Relaxed structures: Sn2F3Cl

One point defect at a time was put into Sn2F3Cl: Cl vacancy; Sn vacancy (site 1 of 2); Cl interstitial. The perfect cell has 24 atoms. Its lattice was held, and the atoms relaxed.

Sn2F3Cl (P213), relaxed in HSE06 (our DFT code):
{"group": "P2_13", "cell": {"a": 7.956}, "sites": [["Cl", "4a", 0.2345, 0.7345, 0.7655], ["F", "12b", 0.1145, 0.8777, 0.1341], ["Sn", "4a", 0.0639, 0.4361, 0.5639], ["Sn", "4a", 0.1011, 0.8989, 0.3989]]}

Sn2F3Cl (P213), relaxed in LDA (CP2K):
{"group": "P2_13", "cell": {"a": 7.545}, "sites": [["Cl", "4a", 0.2463, 0.7463, 0.7537], ["F", "12b", 0.1183, 0.126, 0.8656], ["Sn", "4a", 0.0788, 0.4212, 0.5788], ["Sn", "4a", 0.1018, 0.8982, 0.3982]]}

A neutral Cl vacancy in Sn2F3Cl (P213), 24-atom cell, spin-polarized, relaxed in HSE06 (our DFT code):
{"group": "R3", "cell": {"a": 11.252, "c": 13.781}, "sites": [["Cl", "9b", 0.0094, 0.4919, 0.2607], ["F", "9b", 0.0804, 0.6698, 0.7854], ["F", "9b", 0.0817, 0.167, 0.8014], ["F", "9b", 0.1628, 0.0948, 0.4558], ["F", "9b", 0.1701, 0.8204, 0.9559], ["Sn", "3a", 0, 0, 0.5617], ["Sn", "3a", 0, 0, 0.9], ["Sn", "9b", 0.0331, 0.7615, 0.3649], ["Sn", "9b", 0.1243, 0.3787, 0.8079]]}

A neutral Cl vacancy in Sn2F3Cl (P213), 24-atom cell, spin-polarized, relaxed in PBEsol (our DFT code):
{"group": "R3", "cell": {"a": 10.944, "c": 13.404}, "sites": [["Cl", "9b", 0.0034, 0.4959, 0.2563], ["F", "9b", 0.0003, 0.7584, 0.1226], ["F", "9b", 0.0842, 0.1684, 0.7927], ["F", "9b", 0.1662, 0.3444, 0.9583], ["F", "9b", 0.1681, 0.0887, 0.4602], ["Sn", "3a", 0, 0, 0.5698], ["Sn", "3a", 0, 0, 0.8997], ["Sn", "9b", 0.0303, 0.7571, 0.3668], ["Sn", "9b", 0.1147, 0.3812, 0.8058]]}

A neutral Cl vacancy in Sn2F3Cl (P213), 24-atom cell, spin-polarized, relaxed in r2SCAN (our DFT code):
{"group": "R3", "cell": {"a": 11.07, "c": 13.558}, "sites": [["Cl", "9b", 0.0072, 0.494, 0.2572], ["F", "9b", 0.0795, 0.6692, 0.7869], ["F", "9b", 0.0801, 0.1674, 0.7983], ["F", "9b", 0.1639, 0.0915, 0.4568], ["F", "9b", 0.1697, 0.8245, 0.9573], ["Sn", "3a", 0, 0, 0.5659], ["Sn", "3a", 0, 0, 0.9007], ["Sn", "9b", 0.0359, 0.7651, 0.3649], ["Sn", "9b", 0.1236, 0.382, 0.8088]]}

A neutral Cl vacancy in Sn2F3Cl (P213), 24-atom cell, spin-polarized, relaxed in LDA (CP2K) (doubtful):
{"group": "R3", "cell": {"a": 10.67, "c": 13.067}, "sites": [["Cl", "9b", 0.002, 0.498, 0.2516], ["F", "9b", 0.0012, 0.764, 0.1254], ["F", "9b", 0.0818, 0.1695, 0.7866], ["F", "9b", 0.1576, 0.335, 0.9603], ["F", "9b", 0.1701, 0.0827, 0.4617], ["Sn", "3a", 0, 0, 0.577], ["Sn", "3a", 0, 0, 0.8981], ["Sn", "9b", 0.0303, 0.7581, 0.3679], ["Sn", "9b", 0.1092, 0.3863, 0.8073]]}

A neutral Sn vacancy (site 1 of 2) in Sn2F3Cl (P213), 24-atom cell, relaxed in HSE06 (our DFT code):
{"group": "R3", "cell": {"a": 11.252, "c": 13.781}, "sites": [["Cl", "3a", 0, 0, 0.2194], ["Cl", "9b", 0.2136, 0.0985, 0.9225], ["F", "9b", 0.0071, 0.7452, 0.1317], ["F", "9b", 0.0811, 0.9122, 0.7523], ["F", "9b", 0.1738, 0.0567, 0.4708], ["F", "9b", 0.1798, 0.812, 0.9627], ["Sn", "3a", 0, 0, 0.8339], ["Sn", "9b", 0.023, 0.7995, 0.4007], ["Sn", "9b", 0.145, 0.3927, 0.8176]]}

A neutral Sn vacancy (site 1 of 2) in Sn2F3Cl (P213), 24-atom cell, relaxed in PBEsol (our DFT code):
{"group": "R3", "cell": {"a": 10.944, "c": 13.404}, "sites": [["Cl", "3a", 0, 0, 0.2357], ["Cl", "9b", 0.2215, 0.1099, 0.9173], ["F", "9b", 0.0113, 0.7559, 0.137], ["F", "9b", 0.0857, 0.1745, 0.7421], ["F", "9b", 0.168, 0.3608, 0.9666], ["F", "9b", 0.1716, 0.0464, 0.476], ["Sn", "3a", 0, 0, 0.8271], ["Sn", "9b", 0.0197, 0.7994, 0.4007], ["Sn", "9b", 0.1369, 0.3966, 0.8153]]}

A neutral Sn vacancy (site 1 of 2) in Sn2F3Cl (P213), 24-atom cell, relaxed in r2SCAN (our DFT code):
{"group": "R3", "cell": {"a": 11.07, "c": 13.558}, "sites": [["Cl", "3a", 0, 0, 0.2267], ["Cl", "9b", 0.2185, 0.1066, 0.922], ["F", "9b", 0.0055, 0.7468, 0.1332], ["F", "9b", 0.0857, 0.1717, 0.7489], ["F", "9b", 0.172, 0.057, 0.4724], ["F", "9b", 0.1796, 0.3633, 0.9645], ["Sn", "3a", 0, 0, 0.8323], ["Sn", "9b", 0.0246, 0.7986, 0.3983], ["Sn", "9b", 0.139, 0.3937, 0.8171]]}

A neutral Sn vacancy (site 1 of 2) in Sn2F3Cl (P213), 24-atom cell, relaxed in LDA (CP2K):
{"group": "R3", "cell": {"a": 10.67, "c": 13.067}, "sites": [["Cl", "3a", 0, 0, 0.245], ["Cl", "9b", 0.214, 0.7734, 0.5829], ["F", "9b", 0.0116, 0.7658, 0.1383], ["F", "9b", 0.0847, 0.1781, 0.7382], ["F", "9b", 0.1562, 0.3562, 0.9678], ["F", "9b", 0.1768, 0.048, 0.4789], ["Sn", "3a", 0, 0, 0.8236], ["Sn", "9b", 0.0176, 0.7928, 0.4001], ["Sn", "9b", 0.1268, 0.4028, 0.8136]]}

A neutral Cl interstitial in Sn2F3Cl (P213), 24-atom cell, spin-polarized, relaxed in HSE06 (our DFT code):
25
Lattice="7.9563 0 0 0 7.9563 0 0 0 7.9563" pbc="T T T"
Sn 7.266 4.373 0.488
F 2.96 1.078 0.939
F 4.953 7.114 0.943
F 0.888 2.896 1.014
Sn 2.921 3.205 1.3
Cl 1.968 5.641 1.875
Cl 6 2.233 1.967
F 7.023 7.149 2.794
F 4.97 5.115 2.938
Sn 4.95 7.259 3.068
F 3.001 2.816 3.306
Sn 0.652 0.546 3.565
Sn 4.739 3.722 4.619
Sn 0.892 4.697 4.824
F 1.051 6.831 4.81
F 7.037 0.97 4.931
F 3.006 4.962 4.916
Cl 6.09 6.004 5.63
Cl 1.887 1.67 5.926
F 4.993 0.91 6.789
F 7.003 2.883 6.916
F 0.897 4.901 6.896
Sn 7.112 0.77 7.076
Sn 3.423 7.543 7.394
Cl 4.31 4.263 7.474

A neutral Cl interstitial in Sn2F3Cl (P213), 24-atom cell, spin-polarized, relaxed in PBEsol (our DFT code):
25
Lattice="7.7389 0 0 0 7.7389 0 0 0 7.7389" pbc="T T T"
Sn 7.106 4.441 0.516
F 4.897 6.847 0.864
F 2.724 0.735 1.03
Sn 2.845 2.848 1.043
F 0.726 2.775 1.156
Cl 1.957 5.58 1.829
Cl 5.557 2.051 1.854
F 6.821 6.884 2.704
F 4.932 4.844 2.854
Sn 4.675 6.956 2.997
F 2.815 2.711 3.142
Sn 0.623 0.501 3.306
Sn 4.519 3.384 4.477
F 6.895 1.1 4.749
Sn 0.848 4.59 4.679
F 2.971 4.881 4.752
F 1.106 6.761 4.751
Cl 5.979 5.97 5.559
Cl 2.023 1.945 5.977
F 4.842 0.961 6.609
F 6.842 2.945 6.693
F 0.969 4.902 6.775
Sn 6.948 0.81 6.901
Sn 3.36 7.123 7.087
Cl 4.283 4.286 7.293

A neutral Cl interstitial in Sn2F3Cl (P213), 24-atom cell, spin-polarized, relaxed in r2SCAN (our DFT code):
25
Lattice="7.8278 0 0 0 7.8278 0 0 0 7.8278" pbc="T T T"
Sn 7.248 4.471 0.47
F 4.891 6.93 0.937
F 2.81 0.816 1
F 0.814 2.857 1.086
Sn 2.911 2.906 1.059
Cl 1.956 5.679 1.813
Cl 5.689 2.094 1.918
F 6.839 6.992 2.794
F 4.912 4.938 2.929
F 2.882 2.793 3.126
Sn 4.709 7.042 3.056
Sn 0.563 0.504 3.38
Sn 4.528 3.449 4.504
Sn 0.835 4.649 4.688
F 1.078 6.793 4.737
F 2.948 4.882 4.795
F 6.99 1.058 4.879
Cl 6.057 6.036 5.63
Cl 2.068 1.908 5.959
F 4.95 0.944 6.78
F 6.938 2.923 6.824
F 0.954 4.891 6.783
Sn 7.052 0.808 7.016
Sn 3.429 7.26 7.206
Cl 4.327 4.321 7.374
